Relaxed structures: AlB4Sb3As2

In AlB4Sb3As2, every B atom was replaced by Ga or In. Each began in the structure of AlB4Sb3As2, and the atoms and the lattice relaxed within its symmetry.

AlB4Sb3As2 (R3m), relaxed in PBEsol (VASP):
{"group": "R3m", "cell": {"a": 3.574, "c": 47.916}, "sites": [["Al", "3a", 0, 0, 0.992], ["As", "3a", 0, 0, 0.1524], ["As", "3a", 0, 0, 0.9399], ["B", "3a", 0, 0, 0.1953], ["B", "3a", 0, 0, 0.408], ["B", "3a", 0, 0, 0.5931], ["B", "3a", 0, 0, 0.8055], ["Sb", "3a", 0, 0, 0.3604], ["Sb", "3a", 0, 0, 0.5456], ["Sb", "3a", 0, 0, 0.7578]]}

AlGa4Sb3As2 (R3m), relaxed in r2SCAN (VASP):
{"group": "R3m", "cell": {"a": 4.222, "c": 51.643}, "sites": [["Al", "3a", 0, 0, 0.0032], ["As", "3a", 0, 0, 0.0508], ["As", "3a", 0, 0, 0.8492], ["Ga", "3a", 0, 0, 0.197], ["Ga", "3a", 0, 0, 0.3987], ["Ga", "3a", 0, 0, 0.5999], ["Ga", "3a", 0, 0, 0.8016], ["Sb", "3a", 0, 0, 0.2484], ["Sb", "3a", 0, 0, 0.4501], ["Sb", "3a", 0, 0, 0.6511]]}

AlGa4Sb3As2 (R3m), relaxed in PBEsol (VASP):
{"group": "R3m", "cell": {"a": 4.211, "c": 51.532}, "sites": [["Al", "3a", 0, 0, 0.0032], ["As", "3a", 0, 0, 0.051], ["As", "3a", 0, 0, 0.8492], ["Ga", "3a", 0, 0, 0.1968], ["Ga", "3a", 0, 0, 0.3988], ["Ga", "3a", 0, 0, 0.5999], ["Ga", "3a", 0, 0, 0.8016], ["Sb", "3a", 0, 0, 0.2483], ["Sb", "3a", 0, 0, 0.4501], ["Sb", "3a", 0, 0, 0.651]]}

AlIn4Sb3As2 (R3m), relaxed in r2SCAN (VASP):
{"group": "R3m", "cell": {"a": 4.458, "c": 54.561}, "sites": [["Al", "3a", 0, 0, 0.003], ["As", "3a", 0, 0, 0.0481], ["As", "3a", 0, 0, 0.8494], ["In", "3a", 0, 0, 0.1977], ["In", "3a", 0, 0, 0.3965], ["In", "3a", 0, 0, 0.6023], ["In", "3a", 0, 0, 0.8009], ["Sb", "3a", 0, 0, 0.2496], ["Sb", "3a", 0, 0, 0.4484], ["Sb", "3a", 0, 0, 0.6542]]}

AlIn4Sb3As2 (R3m), relaxed in PBEsol (VASP):
{"group": "R3m", "cell": {"a": 4.441, "c": 54.318}, "sites": [["Al", "3a", 0, 0, 0.0029], ["As", "3a", 0, 0, 0.0482], ["As", "3a", 0, 0, 0.8495], ["In", "3a", 0, 0, 0.1976], ["In", "3a", 0, 0, 0.3965], ["In", "3a", 0, 0, 0.6023], ["In", "3a", 0, 0, 0.801], ["Sb", "3a", 0, 0, 0.2496], ["Sb", "3a", 0, 0, 0.4484], ["Sb", "3a", 0, 0, 0.6541]]}
